Relaxed structures: GaNbO4

Films of GaNbO4 with (010) faces were cut to different thicknesses. Each has the bulk's composition, and bare surfaces. Indices refer to the conventional cell of the ordered crystal (P2/c). The in-plane lattice was held at the bulk's, and all atoms relaxed.

GaNbO4 (P2/c), relaxed in r2SCAN+D3(BJ)-ATM:
{"group": "P2/c", "cell": {"a": 4.605, "b": 5.563, "c": 4.942, "beta": 90.96}, "sites": [["Ga", "2e", 0, 0.1657, 0.75], ["Nb", "2f", 0.5, 0.3148, 0.25], ["O", "4g", 0.2289, 0.113, 0.4228], ["O", "4g", 0.2713, 0.3867, 0.9205]]}

The (010) surface of GaNbO4 (P2/c), 5.6 Å film, relaxed in HSE06:
12
Lattice="4.9399 0.0063 0 -0.0582 4.602 0 0 0 17.3128" pbc="T T F"
O 2.645 1.125 6.49
O 4.707 3.486 6.49
Ga 1.235 0.002 7.119
Nb 3.676 2.306 7.492
O 0.272 1.244 8.075
O 2.14 3.361 8.075
O 2.742 1.247 9.238
O 4.609 3.365 9.238
Nb 1.206 2.303 9.821
Ga 3.705 0.005 10.194
O 0.175 1.122 10.823
O 2.237 3.483 10.823

The (010) surface of GaNbO4 (P2/c), 5.6 Å film, relaxed in PBEsol:
12
Lattice="4.9488 -0.0002 0 -0.0644 4.6086 0 0 0 17.3128" pbc="T T F"
O 2.646 1.115 6.483
O 4.713 3.493 6.483
Ga 1.237 0 7.123
Nb 3.679 2.304 7.496
O 0.274 1.245 8.087
O 2.136 3.363 8.087
O 2.748 1.245 9.226
O 4.611 3.363 9.226
Nb 1.205 2.304 9.816
Ga 3.712 0 10.19
O 0.172 1.115 10.83
O 2.238 3.494 10.83

The (010) surface of GaNbO4 (P2/c), 5.6 Å film, relaxed in r2SCAN:
12
Lattice="4.95 -0.004 0 -0.068 4.6111 0 0 0 17.3128" pbc="T T F"
O 2.64 1.114 6.478
O 4.717 3.491 6.478
Ga 1.237 -0.001 7.12
Nb 3.678 2.303 7.488
O 0.27 1.241 8.076
O 2.137 3.368 8.076
O 2.745 1.239 9.236
O 4.612 3.366 9.236
Nb 1.204 2.305 9.825
Ga 3.712 -0.003 10.192
O 0.165 1.116 10.835
O 2.242 3.493 10.835

The (010) surface of GaNbO4 (P2/c), 5.6 Å film, relaxed in r2SCAN+D3(BJ)-ATM:
12
Lattice="4.9421 -0.0069 0 -0.0706 4.6042 0 0 0 17.3128" pbc="T T F"
O 2.635 1.11 6.477
O 4.708 3.484 6.477
Ga 1.236 -0.002 7.121
Nb 3.671 2.297 7.488
O 0.268 1.238 8.079
O 2.132 3.363 8.079
O 2.739 1.235 9.234
O 4.603 3.359 9.234
Nb 1.2 2.3 9.825
Ga 3.707 -0.005 10.191
O 0.164 1.114 10.836
O 2.237 3.487 10.836

The (010) surface of GaNbO4 (P2/c), 11.1 Å film, relaxed in HSE06:
24
Lattice="4.9399 0.0063 0 -0.0582 4.602 0 0 0 22.8848" pbc="T T F"
O 2.429 1.303 6.475
O -0.017 3.302 6.475
Ga 1.235 0.002 7.261
Nb 3.676 2.306 7.405
O 4.8 0.936 8.102
O 2.552 3.676 8.102
O 2.376 1.317 9.255
O 0.035 3.289 9.255
Ga 3.705 0.005 9.715
Nb 1.206 2.303 10.361
O 4.628 1.2 10.905
O 2.723 3.412 10.905
O 2.159 1.196 11.98
O 0.253 3.409 11.98
Nb 3.676 2.306 12.524
Ga 1.235 0.002 13.17
O 4.846 1.32 13.629
O 2.505 3.292 13.629
O 2.33 0.933 14.783
O 0.082 3.673 14.783
Nb 1.206 2.303 15.48
Ga 3.705 0.005 15.624
O 4.899 1.306 16.409
O 2.453 3.305 16.409

The (010) surface of GaNbO4 (P2/c), 11.1 Å film, relaxed in PBEsol:
24
Lattice="4.9488 -0.0002 0 -0.0644 4.6086 0 0 0 22.8848" pbc="T T F"
O 2.435 1.3 6.508
O -0.025 3.308 6.508
Ga 1.237 0 7.276
Nb 3.679 2.304 7.468
O 4.832 0.926 8.157
O 2.527 3.683 8.157
O 2.423 1.345 9.251
O -0.013 3.263 9.251
Ga 3.712 0 9.727
Nb 1.205 2.304 10.362
O 4.636 1.186 10.939
O 2.723 3.423 10.939
O 2.161 1.186 11.945
O 0.249 3.423 11.945
Nb 3.679 2.304 12.523
Ga 1.237 0 13.157
O 4.898 1.345 13.634
O 2.461 3.263 13.634
O 2.357 0.926 14.728
O 0.053 3.683 14.728
Nb 1.205 2.304 15.417
Ga 3.712 0 15.609
O 4.91 1.3 16.377
O 2.449 3.308 16.377

The (010) surface of GaNbO4 (P2/c), 11.1 Å film, relaxed in r2SCAN:
24
Lattice="4.95 -0.004 0 -0.068 4.6111 0 0 0 22.8848" pbc="T T F"
O 2.426 1.292 6.48
O -0.019 3.317 6.48
Ga 1.237 -0.001 7.269
Nb 3.678 2.303 7.421
O 4.822 0.929 8.121
O 2.535 3.676 8.121
O 2.398 1.316 9.248
O 0.009 3.293 9.248
Ga 3.712 -0.003 9.716
Nb 1.204 2.305 10.351
O 4.633 1.185 10.914
O 2.724 3.42 10.914
O 2.158 1.187 11.971
O 0.249 3.422 11.971
Nb 3.678 2.303 12.534
Ga 1.237 -0.001 13.168
O 4.873 1.314 13.637
O 2.484 3.291 13.637
O 2.347 0.931 14.764
O 0.06 3.678 14.764
Nb 1.204 2.305 15.464
Ga 3.712 -0.003 15.616
O 4.901 1.29 16.405
O 2.456 3.315 16.405

The (010) surface of GaNbO4 (P2/c), 11.1 Å film, relaxed in r2SCAN+D3(BJ)-ATM:
24
Lattice="4.9421 -0.0069 0 -0.0706 4.6042 0 0 0 22.8848" pbc="T T F"
O 2.422 1.287 6.49
O -0.022 3.313 6.49
Ga 1.236 -0.002 7.279
Nb 3.671 2.297 7.435
O 4.817 0.925 8.135
O 2.526 3.669 8.135
O 2.399 1.314 9.25
O 0.002 3.286 9.25
Ga 3.707 -0.005 9.723
Nb 1.2 2.3 10.35
O 4.626 1.179 10.92
O 2.716 3.415 10.92
O 2.155 1.182 11.965
O 0.245 3.418 11.965
Nb 3.671 2.297 12.535
Ga 1.236 -0.002 13.162
O 4.87 1.311 13.634
O 2.473 3.283 13.634
O 2.346 0.929 14.749
O 0.054 3.672 14.749
Nb 1.2 2.3 15.45
Ga 3.707 -0.005 15.605
O 4.893 1.284 16.395
O 2.449 3.31 16.395

The (010) surface of GaNbO4 (P2/c), 16.7 Å film, relaxed in HSE06:
36
Lattice="4.9399 0.0063 0 -0.0582 4.602 0 0 0 28.4567" pbc="T T F"
O 2.423 1.305 6.466
O -0.012 3.3 6.466
Ga 1.235 0.002 7.261
Nb 3.676 2.306 7.387
O 4.79 0.934 8.085
O 2.562 3.677 8.085
O 2.359 1.307 9.267
O 0.053 3.298 9.267
Ga 3.705 0.005 9.692
Nb 1.206 2.303 10.382
O 4.614 1.197 10.885
O 2.737 3.415 10.885
O 2.081 1.259 12.054
O 0.331 3.346 12.054
Nb 3.676 2.306 12.491
Ga 1.235 0.002 13.277
O 4.536 1.066 13.612
O 2.816 3.546 13.612
O 2.066 1.063 14.844
O 0.346 3.543 14.844
Ga 3.705 0.005 15.18
Nb 1.206 2.303 15.966
O 4.551 1.263 16.403
O 2.801 3.349 16.403
O 2.144 1.194 17.572
O 0.267 3.411 17.572
Nb 3.676 2.306 18.075
Ga 1.235 0.002 18.765
O 4.829 1.31 19.19
O 2.523 3.301 19.19
O 2.32 0.931 20.371
O 0.092 3.674 20.371
Nb 1.206 2.303 21.069
Ga 3.705 0.005 21.196
O 4.893 1.308 21.991
O 2.458 3.304 21.991

The (010) surface of GaNbO4 (P2/c), 16.7 Å film, relaxed in PBEsol:
36
Lattice="4.9488 -0.0002 0 -0.0644 4.6086 0 0 0 28.4567" pbc="T T F"
O 2.427 1.305 6.495
O -0.017 3.304 6.495
Ga 1.237 0 7.275
Nb 3.679 2.304 7.444
O 4.816 0.922 8.133
O 2.543 3.686 8.133
O 2.396 1.331 9.261
O 0.014 3.278 9.261
Ga 3.712 0 9.699
Nb 1.205 2.304 10.383
O 4.624 1.182 10.91
O 2.735 3.427 10.91
O 2.079 1.252 12.039
O 0.331 3.357 12.039
Nb 3.679 2.304 12.489
Ga 1.237 0 13.279
O 4.548 1.063 13.625
O 2.811 3.546 13.625
O 2.074 1.063 14.832
O 0.336 3.546 14.832
Ga 3.712 0 15.177
Nb 1.205 2.304 15.967
O 4.553 1.252 16.418
O 2.806 3.356 16.418
O 2.149 1.182 17.547
O 0.261 3.427 17.547
Nb 3.679 2.304 18.074
Ga 1.237 0 18.757
O 4.871 1.331 19.196
O 2.488 3.278 19.196
O 2.342 0.922 20.324
O 0.068 3.686 20.324
Nb 1.205 2.304 21.013
Ga 3.712 0 21.182
O 4.901 1.304 21.962
O 2.457 3.304 21.962

The (010) surface of GaNbO4 (P2/c), 16.7 Å film, relaxed in r2SCAN:
36
Lattice="4.95 -0.004 0 -0.068 4.6111 0 0 0 28.4567" pbc="T T F"
O 2.419 1.295 6.47
O -0.012 3.314 6.47
Ga 1.237 -0.001 7.267
Nb 3.678 2.303 7.403
O 4.809 0.924 8.102
O 2.548 3.681 8.102
O 2.379 1.309 9.257
O 0.028 3.3 9.257
Ga 3.712 -0.003 9.688
Nb 1.204 2.305 10.372
O 4.619 1.18 10.89
O 2.738 3.425 10.89
O 2.078 1.25 12.049
O 0.329 3.359 12.049
Nb 3.678 2.303 12.498
Ga 1.237 -0.001 13.279
O 4.552 1.056 13.623
O 2.805 3.549 13.623
O 2.077 1.058 14.834
O 0.33 3.551 14.834
Ga 3.712 -0.003 15.177
Nb 1.204 2.305 15.959
O 4.553 1.248 16.407
O 2.804 3.357 16.407
O 2.144 1.182 17.567
O 0.263 3.427 17.567
Nb 3.678 2.303 18.085
Ga 1.237 -0.001 18.769
O 4.854 1.307 19.2
O 2.503 3.298 19.2
O 2.334 0.926 20.355
O 0.073 3.683 20.355
Nb 1.204 2.305 21.054
Ga 3.712 -0.003 21.189
O 4.894 1.293 21.987
O 2.463 3.312 21.987

The (010) surface of GaNbO4 (P2/c), 16.7 Å film, relaxed in r2SCAN+D3(BJ)-ATM:
36
Lattice="4.9421 -0.0069 0 -0.0706 4.6042 0 0 0 28.4567" pbc="T T F"
O 2.414 1.291 6.484
O -0.014 3.31 6.484
Ga 1.236 -0.002 7.285
Nb 3.671 2.297 7.421
O 4.803 0.921 8.121
O 2.54 3.673 8.121
O 2.376 1.305 9.264
O 0.024 3.296 9.264
Ga 3.707 -0.005 9.699
Nb 1.2 2.3 10.377
O 4.611 1.175 10.9
O 2.732 3.419 10.9
O 2.074 1.245 12.05
O 0.326 3.356 12.05
Nb 3.671 2.297 12.504
Ga 1.236 -0.002 13.28
O 4.547 1.053 13.627
O 2.795 3.541 13.627
O 2.076 1.056 14.829
O 0.324 3.545 14.829
Ga 3.707 -0.005 15.177
Nb 1.2 2.3 15.953
O 4.545 1.242 16.406
O 2.797 3.352 16.406
O 2.14 1.179 17.557
O 0.261 3.422 17.557
Nb 3.671 2.297 18.08
Ga 1.236 -0.002 18.757
O 4.847 1.301 19.192
O 2.495 3.293 19.192
O 2.332 0.924 20.336
O 0.069 3.676 20.336
Nb 1.2 2.3 21.036
Ga 3.707 -0.005 21.172
O 4.886 1.288 21.972
O 2.457 3.306 21.972
